Relaxed structures: GaAl7N8

In GaAl7N8, every Ga atom was replaced by B or In. Each began in the structure of GaAl7N8, and the atoms and the lattice relaxed within its symmetry.

BAl7N8 (P3m1), unstable to distortion according to a learned potential, relaxed in PBEsol (VASP):
{"group": "P3m1", "cell": {"a": 3.057, "c": 19.642}, "sites": [["Al", "1a", 0, 0, 0.1245], ["Al", "1a", 0, 0, 0.3812], ["Al", "1a", 0, 0, 0.8679], ["Al", "1c", "2/3", "1/3", 0.2528], ["Al", "1c", "2/3", "1/3", 0.5094], ["Al", "1c", "2/3", "1/3", 0.7393], ["Al", "1c", "2/3", "1/3", 0.9962], ["B", "1a", 0, 0, 0.6325], ["N", "1a", 0, 0, 0.2208], ["N", "1a", 0, 0, 0.4775], ["N", "1a", 0, 0, 0.7095], ["N", "1a", 0, 0, 0.9642], ["N", "1c", "2/3", "1/3", 0.0925], ["N", "1c", "2/3", "1/3", 0.3492], ["N", "1c", "2/3", "1/3", 0.6068], ["N", "1c", "2/3", "1/3", 0.8357]]}

InAl7N8 (P3m1), relaxed in PBEsol (VASP):
{"group": "P3m1", "cell": {"a": 3.159, "c": 20.445}, "sites": [["Al", "1a", 0, 0, 0.1251], ["Al", "1a", 0, 0, 0.3675], ["Al", "1a", 0, 0, 0.8827], ["Al", "1c", "2/3", "1/3", 0.0039], ["Al", "1c", "2/3", "1/3", 0.2463], ["Al", "1c", "2/3", "1/3", 0.4885], ["Al", "1c", "2/3", "1/3", 0.7615], ["In", "1a", 0, 0, 0.6266], ["N", "1a", 0, 0, 0.2179], ["N", "1a", 0, 0, 0.4603], ["N", "1a", 0, 0, 0.7338], ["N", "1a", 0, 0, 0.9755], ["N", "1c", "2/3", "1/3", 0.0967], ["N", "1c", "2/3", "1/3", 0.3391], ["N", "1c", "2/3", "1/3", 0.5803], ["N", "1c", "2/3", "1/3", 0.8543]]}

InAl7N8 (P3m1), held on the lattice of GaAl7N8, relaxed in PBEsol (VASP):
{"group": "P3m1", "cell": {"a": 3.122, "c": 20.048}, "sites": [["Al", "1a", 0, 0, 0.1248], ["Al", "1a", 0, 0, 0.367], ["Al", "1a", 0, 0, 0.8826], ["Al", "1c", "2/3", "1/3", 0.0037], ["Al", "1c", "2/3", "1/3", 0.2459], ["Al", "1c", "2/3", "1/3", 0.4878], ["Al", "1c", "2/3", "1/3", 0.7615], ["In", "1a", 0, 0, 0.6269], ["N", "1a", 0, 0, 0.2181], ["N", "1a", 0, 0, 0.4603], ["N", "1a", 0, 0, 0.7343], ["N", "1a", 0, 0, 0.9759], ["N", "1c", "2/3", "1/3", 0.097], ["N", "1c", "2/3", "1/3", 0.3391], ["N", "1c", "2/3", "1/3", 0.5802], ["N", "1c", "2/3", "1/3", 0.8549]]}
